Relaxed structures: NbAs2

The crystal structure of NbAs2 was changed from C2/m to C2 or pyrite. The composition was held, and the atoms and the lattice relaxed within each structure's symmetry.

NbAs2 (Pa-3), unstable to distortion according to a learned potential, relaxed in PBE (VASP):
{"group": "Pa-3", "cell": {"a": 6.373}, "sites": [["As", "8c", 0.1164, 0.6164, 0.8836], ["Nb", "4a", 0, 0, 0]]}
